Relaxed structures: TiNbSn2As2

Biaxial strain was applied to TiNbSn2As2 in the (001) plane. Positive strain is tensile. The atoms and the rest of the lattice relaxed, so that the only stress is the imposed one.

TiNbSn2As2 (P4mm), relaxed in LDA (VASP):
{"group": "P4mm", "cell": {"a": 3.786, "c": 7.999}, "sites": [["As", "1a", 0, 0, 0.3487], ["As", "1b", 0.5, 0.5, 0.1265], ["Nb", "1b", 0.5, 0.5, 0.4628], ["Sn", "2c", 0, 0.5, 0.7442], ["Ti", "1a", 0, 0, 0.0227]]}

TiNbSn2As2 (P4mm), relaxed in BEEF-vdW (VASP):
{"group": "P4mm", "cell": {"a": 3.874, "c": 8.154}, "sites": [["As", "1a", 0, 0, 0.3505], ["As", "1b", 0.5, 0.5, 0.1265], ["Nb", "1b", 0.5, 0.5, 0.4626], ["Sn", "2c", 0, 0.5, 0.7431], ["Ti", "1a", 0, 0, 0.0235]]}

TiNbSn2As2 (P4mm), +1.5% biaxial strain in the (001) plane, relaxed in r2SCAN (our DFT code):
{"group": "P4mm", "cell": {"a": 3.891, "c": 8.073}, "sites": [["As", "1a", 0, 0, 0.3509], ["As", "1b", 0.5, 0.5, 0.1268], ["Nb", "1b", 0.5, 0.5, 0.4619], ["Sn", "2c", 0, 0.5, 0.7425], ["Ti", "1a", 0, 0, 0.0246]]}

TiNbSn2As2 (P4mm), +1.5% biaxial strain in the (001) plane, relaxed in PBEsol (our DFT code):
{"group": "P4mm", "cell": {"a": 3.86, "c": 7.983}, "sites": [["As", "1a", 0, 0, 0.3515], ["As", "1b", 0.5, 0.5, 0.1256], ["Nb", "1b", 0.5, 0.5, 0.4627], ["Sn", "2c", 0, 0.5, 0.7432], ["Ti", "1a", 0, 0, 0.0229]]}

TiNbSn2As2 (P4mm), +1.5% biaxial strain in the (001) plane, relaxed in BEEF-vdW (VASP):
{"group": "P4mm", "cell": {"a": 3.932, "c": 8.095}, "sites": [["As", "1a", 0, 0, 0.3528], ["As", "1b", 0.5, 0.5, 0.1246], ["Nb", "1b", 0.5, 0.5, 0.4625], ["Sn", "2c", 0, 0.5, 0.7429], ["Ti", "1a", 0, 0, 0.0236]]}

TiNbSn2As2 (P4mm), +1.5% biaxial strain in the (001) plane, relaxed in HSE06 (our DFT code):
{"group": "P4mm", "cell": {"a": 3.868, "c": 8.039}, "sites": [["As", "1a", 0, 0, 0.3492], ["As", "1b", 0.5, 0.5, 0.1286], ["Nb", "1b", 0.5, 0.5, 0.4626], ["Sn", "2c", 0, 0.5, 0.7425], ["Ti", "1a", 0, 0, 0.024]]}

TiNbSn2As2 (P4mm), +3% biaxial strain in the (001) plane, relaxed in r2SCAN (our DFT code):
{"group": "P4mm", "cell": {"a": 3.949, "c": 8.01}, "sites": [["As", "1a", 0, 0, 0.3532], ["As", "1b", 0.5, 0.5, 0.1248], ["Nb", "1b", 0.5, 0.5, 0.4619], ["Sn", "2c", 0, 0.5, 0.7424], ["Ti", "1a", 0, 0, 0.0246]]}

TiNbSn2As2 (P4mm), +3% biaxial strain in the (001) plane, relaxed in PBEsol (our DFT code):
{"group": "P4mm", "cell": {"a": 3.917, "c": 7.922}, "sites": [["As", "1a", 0, 0, 0.3537], ["As", "1b", 0.5, 0.5, 0.1237], ["Nb", "1b", 0.5, 0.5, 0.4626], ["Sn", "2c", 0, 0.5, 0.7431], ["Ti", "1a", 0, 0, 0.0231]]}

TiNbSn2As2 (P4mm), +3% biaxial strain in the (001) plane, relaxed in BEEF-vdW (VASP):
{"group": "P4mm", "cell": {"a": 3.99, "c": 8.035}, "sites": [["As", "1a", 0, 0, 0.3548], ["As", "1b", 0.5, 0.5, 0.1229], ["Nb", "1b", 0.5, 0.5, 0.4623], ["Sn", "2c", 0, 0.5, 0.7427], ["Ti", "1a", 0, 0, 0.0238]]}

TiNbSn2As2 (P4mm), +3% biaxial strain in the (001) plane, relaxed in HSE06 (our DFT code):
{"group": "P4mm", "cell": {"a": 3.925, "c": 7.992}, "sites": [["As", "1a", 0, 0, 0.3504], ["As", "1b", 0.5, 0.5, 0.1276], ["Nb", "1b", 0.5, 0.5, 0.4627], ["Sn", "2c", 0, 0.5, 0.7424], ["Ti", "1a", 0, 0, 0.0237]]}

TiNbSn2As2 (P4mm), +4.5% biaxial strain in the (001) plane, relaxed in r2SCAN (our DFT code):
{"group": "P4mm", "cell": {"a": 4.006, "c": 7.945}, "sites": [["As", "1a", 0, 0, 0.3552], ["As", "1b", 0.5, 0.5, 0.1229], ["Nb", "1b", 0.5, 0.5, 0.4619], ["Sn", "2c", 0, 0.5, 0.7423], ["Ti", "1a", 0, 0, 0.0246]]}

TiNbSn2As2 (P4mm), +4.5% biaxial strain in the (001) plane, relaxed in PBEsol (our DFT code):
{"group": "P4mm", "cell": {"a": 3.974, "c": 7.853}, "sites": [["As", "1a", 0, 0, 0.3562], ["As", "1b", 0.5, 0.5, 0.1214], ["Nb", "1b", 0.5, 0.5, 0.4624], ["Sn", "2c", 0, 0.5, 0.7429], ["Ti", "1a", 0, 0, 0.0234]]}

TiNbSn2As2 (P4mm), +4.5% biaxial strain in the (001) plane, relaxed in LDA (VASP):
{"group": "P4mm", "cell": {"a": 3.957, "c": 7.804}, "sites": [["As", "1a", 0, 0, 0.3558], ["As", "1b", 0.5, 0.5, 0.1204], ["Nb", "1b", 0.5, 0.5, 0.4624], ["Sn", "2c", 0, 0.5, 0.7437], ["Ti", "1a", 0, 0, 0.0232]]}

TiNbSn2As2 (P4mm), +4.5% biaxial strain in the (001) plane, relaxed in BEEF-vdW (VASP):
{"group": "P4mm", "cell": {"a": 4.048, "c": 7.965}, "sites": [["As", "1a", 0, 0, 0.3573], ["As", "1b", 0.5, 0.5, 0.1206], ["Nb", "1b", 0.5, 0.5, 0.462], ["Sn", "2c", 0, 0.5, 0.7425], ["Ti", "1a", 0, 0, 0.0243]]}

TiNbSn2As2 (P4mm), +4.5% biaxial strain in the (001) plane, relaxed in HSE06 (our DFT code):
{"group": "P4mm", "cell": {"a": 3.982, "c": 7.942}, "sites": [["As", "1a", 0, 0, 0.3518], ["As", "1b", 0.5, 0.5, 0.1265], ["Nb", "1b", 0.5, 0.5, 0.4628], ["Sn", "2c", 0, 0.5, 0.7423], ["Ti", "1a", 0, 0, 0.0235]]}

TiNbSn2As2 (P4mm), +4.5% biaxial strain in the (001) plane, other dimensions held, relaxed in r2SCAN (our DFT code):
{"group": "P4mm", "cell": {"a": 4.006, "c": 8.127}, "sites": [["As", "1a", 0, 0, 0.352], ["As", "1b", 0.5, 0.5, 0.1274], ["Nb", "1b", 0.5, 0.5, 0.4618], ["Sn", "2c", 0, 0.5, 0.7413], ["Ti", "1a", 0, 0, 0.0254]]}

TiNbSn2As2 (P4mm), +4.5% biaxial strain in the (001) plane, other dimensions held, relaxed in PBEsol (our DFT code):
{"group": "P4mm", "cell": {"a": 3.974, "c": 8.042}, "sites": [["As", "1a", 0, 0, 0.3528], ["As", "1b", 0.5, 0.5, 0.126], ["Nb", "1b", 0.5, 0.5, 0.4627], ["Sn", "2c", 0, 0.5, 0.7421], ["Ti", "1a", 0, 0, 0.0234]]}

TiNbSn2As2 (P4mm), +4.5% biaxial strain in the (001) plane, other dimensions held, relaxed in BEEF-vdW (VASP):
{"group": "P4mm", "cell": {"a": 4.048, "c": 8.153}, "sites": [["As", "1a", 0, 0, 0.354], ["As", "1b", 0.5, 0.5, 0.1251], ["Nb", "1b", 0.5, 0.5, 0.4623], ["Sn", "2c", 0, 0.5, 0.7417], ["Ti", "1a", 0, 0, 0.0244]]}

TiNbSn2As2 (P4mm), +4.5% biaxial strain in the (001) plane, other dimensions held, relaxed in HSE06 (our DFT code):
{"group": "P4mm", "cell": {"a": 3.982, "c": 8.083}, "sites": [["As", "1a", 0, 0, 0.3502], ["As", "1b", 0.5, 0.5, 0.1289], ["Nb", "1b", 0.5, 0.5, 0.4627], ["Sn", "2c", 0, 0.5, 0.7416], ["Ti", "1a", 0, 0, 0.0242]]}
